Relaxed structures: MgLuAlO4

A uniaxial stress strained MgLuAlO4 along [010]. Positive strain is tensile. Indices refer to the conventional cell of the ordered crystal (Imma). On the cubic axes of the simpler crystal in which Al and Lu aren't told apart, [010] is of the type <110>. The atoms and the rest of the lattice relaxed, so that the only stress is the imposed one.

MgLuAlO4 (Imma), relaxed in r2SCAN:
{"group": "Imma", "cell": {"a": 5.968, "b": 6.274, "c": 8.61}, "sites": [["Al", "4d", 0.25, 0.25, 0.75], ["Lu", "4a", 0, 0, 0], ["Mg", "4e", 0, 0.25, 0.3831], ["O", "8h", 0, 0.0355, 0.7466], ["O", "8i", 0.2461, 0.25, 0.9728]]}

MgLuAlO4 (Imma), -1% uniaxial strain along [010], relaxed in r2SCAN:
{"group": "Imma", "cell": {"a": 5.97, "b": 6.211, "c": 8.65}, "sites": [["Al", "4c", 0.25, 0.25, 0.25], ["Lu", "4a", 0, 0, 0], ["Mg", "4e", 0, 0.25, 0.6168], ["O", "8h", 0, 0.0341, 0.2524], ["O", "8i", 0.2476, 0.25, 0.0282]]}

MgLuAlO4 (Imma), -1% uniaxial strain along [010], relaxed in PBEsol:
{"group": "Imma", "cell": {"a": 5.971, "b": 6.208, "c": 8.649}, "sites": [["Al", "4c", 0.25, 0.25, 0.25], ["Lu", "4a", 0, 0, 0], ["Mg", "4e", 0, 0.25, 0.6175], ["O", "8h", 0, 0.0339, 0.2523], ["O", "8i", 0.247, 0.25, 0.0276]]}

MgLuAlO4 (Imma), +1% uniaxial strain along [010], relaxed in r2SCAN:
{"group": "Imma", "cell": {"a": 5.965, "b": 6.337, "c": 8.569}, "sites": [["Al", "4d", 0.25, 0.25, 0.75], ["Lu", "4a", 0, 0, 0], ["Mg", "4e", 0, 0.25, 0.383], ["O", "8h", 0, 0.0368, 0.7457], ["O", "8i", 0.2447, 0.25, 0.9739]]}

MgLuAlO4 (Imma), +1% uniaxial strain along [010], relaxed in PBEsol:
{"group": "Imma", "cell": {"a": 5.965, "b": 6.333, "c": 8.566}, "sites": [["Al", "4d", 0.25, 0.25, 0.75], ["Lu", "4a", 0, 0, 0], ["Mg", "4e", 0, 0.25, 0.3821], ["O", "8h", 0, 0.0366, 0.7458], ["O", "8i", 0.2441, 0.25, 0.9745]]}

MgLuAlO4 (Imma), +2% uniaxial strain along [010], relaxed in r2SCAN:
{"group": "Imma", "cell": {"a": 5.962, "b": 6.4, "c": 8.529}, "sites": [["Al", "4d", 0.25, 0.25, 0.75], ["Lu", "4a", 0, 0, 0], ["Mg", "4e", 0, 0.25, 0.3829], ["O", "8h", 0, 0.0382, 0.7448], ["O", "8i", 0.2432, 0.25, 0.9749]]}

MgLuAlO4 (Imma), +2% uniaxial strain along [010], relaxed in PBEsol:
{"group": "Imma", "cell": {"a": 5.962, "b": 6.396, "c": 8.523}, "sites": [["Al", "4d", 0.25, 0.25, 0.75], ["Lu", "4a", 0, 0, 0], ["Mg", "4e", 0, 0.25, 0.382], ["O", "8h", 0, 0.038, 0.7448], ["O", "8i", 0.2426, 0.25, 0.9756]]}

MgLuAlO4 (Imma), +2% uniaxial strain along [010], other dimensions held, relaxed in r2SCAN:
{"group": "Imma", "cell": {"a": 5.968, "b": 6.4, "c": 8.61}, "sites": [["Al", "4d", 0.25, 0.25, 0.75], ["Lu", "4a", 0, 0, 0], ["Mg", "4e", 0, 0.25, 0.3834], ["O", "8h", 0, 0.0381, 0.7461], ["O", "8i", 0.2438, 0.25, 0.9741]]}

MgLuAlO4 (Imma), +2% uniaxial strain along [010], other dimensions held, relaxed in PBEsol:
{"group": "Imma", "cell": {"a": 5.967, "b": 6.396, "c": 8.608}, "sites": [["Al", "4d", 0.25, 0.25, 0.75], ["Lu", "4a", 0, 0, 0], ["Mg", "4e", 0, 0.25, 0.3825], ["O", "8h", 0, 0.0378, 0.7462], ["O", "8i", 0.2432, 0.25, 0.9748]]}
